Relaxed structures: Co2Ni2SiGe

In Co2Ni2SiGe at 4 GPa, every Ni atom was replaced by Ru, Pd or Pt. Each began in the structure of Co2Ni2SiGe, and the atoms and the lattice relaxed at 4 GPa within its symmetry.

Co2Ru2SiGe (P-6m2), at 4 GPa, spin-polarized, relaxed in PBE (VASP):
{"group": "P-6m2", "cell": {"a": 3.984, "c": 5.354}, "sites": [["Co", "1b", 0, 0, 0.5], ["Co", "1c", "1/3", "2/3", 0], ["Ge", "1d", "1/3", "2/3", 0.5], ["Ru", "2i", "2/3", "1/3", 0.2458], ["Si", "1a", 0, 0, 0]]}

Co2Pd2SiGe (P-6m2), at 4 GPa, relaxed in PBE (VASP):
{"group": "P-6m2", "cell": {"a": 4.033, "c": 5.403}, "sites": [["Co", "1b", 0, 0, 0.5], ["Co", "1c", "1/3", "2/3", 0], ["Ge", "1d", "1/3", "2/3", 0.5], ["Pd", "2i", "2/3", "1/3", 0.2466], ["Si", "1a", 0, 0, 0]]}

Co2Pt2SiGe (P-6m2), at 4 GPa, relaxed in PBE (VASP):
{"group": "P-6m2", "cell": {"a": 4.033, "c": 5.476}, "sites": [["Co", "1b", 0, 0, 0.5], ["Co", "1c", "1/3", "2/3", 0], ["Ge", "1d", "1/3", "2/3", 0.5], ["Pt", "2i", "2/3", "1/3", 0.2459], ["Si", "1a", 0, 0, 0]]}
